Crystal record: Ca2Mn5Co12 (R-3m)

The starting structure is that of Y2Mn5Co12 (R-3m), with Y replaced by Ca.

VASP relaxed the atoms and the lattice in PBE, with PBE PAW potentials (Ca_pv, Mn_pv, Co), a 520 eV cutoff, Gaussian smearing of 0.1 eV and 4×4×4 k-points along the computed cell's own vectors. The spins are collinear and spin–orbit coupling is left out, so no moment has an orbital part. An atom's moment is the part within a sphere round it, so the atoms' moments needn't add up to the cell's. In a test, such moments on V to Ni lay typically 0.2 to 0.4 μB from measured ordered moments.

Computing times, on virtual CPUs of a shared Intel Xeon server
Method | k-points | Work | Runs | Total CPU time
PBE (VASP) | 4×4×4 | 1 cell of 19 atoms, relaxed | 5 | 2.6 h
A total includes any relaxation, mostly from another method's geometry, and further runs for band edges, spin states, other properties or references, whose cells and meshes can differ.

The PBE formation energy is against the pure elements, each relaxed by the same method, and has no fitted corrections. In a test on known compounds, such values lay typically 0.05 eV per atom from measured enthalpies, and over 0.18 in one case of ten.

Property | Method and value
Net spin moment of the 19-atom cell | PBE gives 20.16 μB
Formation energy | PBE gives 0.116 eV/atom
Volume | PBE gives 12.70 Å³ per atom

In PBE the state given has parallel spins, and no gap or one of under 0.1 eV. Its spins started with sizes of 4 μB on Mn and 2.5 μB on Co. The crystal was relaxed from a start with parallel spins. No other order was tried, so the true one is left open. The relaxation kept the symmetry of the atoms and their starting spins. Any distortions of under 0.02 Å were then averaged out.

As the formation energy is positive, the crystal is unstable against its elements in this method.

The crystal is trigonal (R-3m). Its 19-atom cell in JSON:
{"lattice_angstrom": [[4.1489, 2.3954, 4.046], [-4.1489, 2.3954, 4.046], [0.0, -4.7907, 4.046]], "species": ["Ca", "Ca", "Mn", "Mn", "Mn", "Mn", "Mn", "Co", "Co", "Co", "Co", "Co", "Co", "Co", "Co", "Co", "Co", "Co", "Co"], "fractional": [[0.6508, 0.6508, 0.6508], [0.3492, 0.3492, 0.3492], [0.0, 0.0, 0.5], [0.0, 0.5, 0.0], [0.5, 0.0, 0.0], [0.9094, 0.9094, 0.9094], [0.0906, 0.0906, 0.0906], [0.2898, 0.7102, 0.0], [0.7102, 0.0, 0.2898], [0.0, 0.2898, 0.7102], [0.2898, 0.0, 0.7102], [0.0, 0.7102, 0.2898], [0.7102, 0.2898, 0.0], [0.3394, 0.3394, 0.8584], [0.3394, 0.8584, 0.3394], [0.8584, 0.3394, 0.3394], [0.6606, 0.6606, 0.1416], [0.6606, 0.1416, 0.6606], [0.1416, 0.6606, 0.6606]]}

Spin moments in μB, in the same order of atoms:
PBE: −0.12 −0.12 1.03 1.03 1.03 1.14 1.14 1.32 1.32 1.32 1.32 1.32 1.32 1.22 1.22 1.22 1.22 1.22 1.22